Relaxed structures: V2WMoS8

In V2WMoS8, every V atom was replaced by Ti or Cr. Each began in the structure of V2WMoS8, and the atoms and the lattice relaxed within its symmetry.

Cr2WMoS8 (P3m1), held on the lattice of V2WMoS8, relaxed in PBE+D3(BJ) (GPAW) (doubtful):
{"group": "P3m1", "cell": {"a": 3.148, "c": 23.68}, "sites": [["Cr", "1a", 0, 0, 0.6224], ["Cr", "1c", "2/3", "1/3", 0.3773], ["Mo", "1a", 0, 0, 0.1275], ["S", "1a", 0, 0, 0.3168], ["S", "1a", 0, 0, 0.4379], ["S", "1a", 0, 0, 0.8062], ["S", "1a", 0, 0, 0.9394], ["S", "1c", "2/3", "1/3", 0.0614], ["S", "1c", "2/3", "1/3", 0.1937], ["S", "1c", "2/3", "1/3", 0.5618], ["S", "1c", "2/3", "1/3", 0.6829], ["W", "1c", "2/3", "1/3", 0.8728]]}
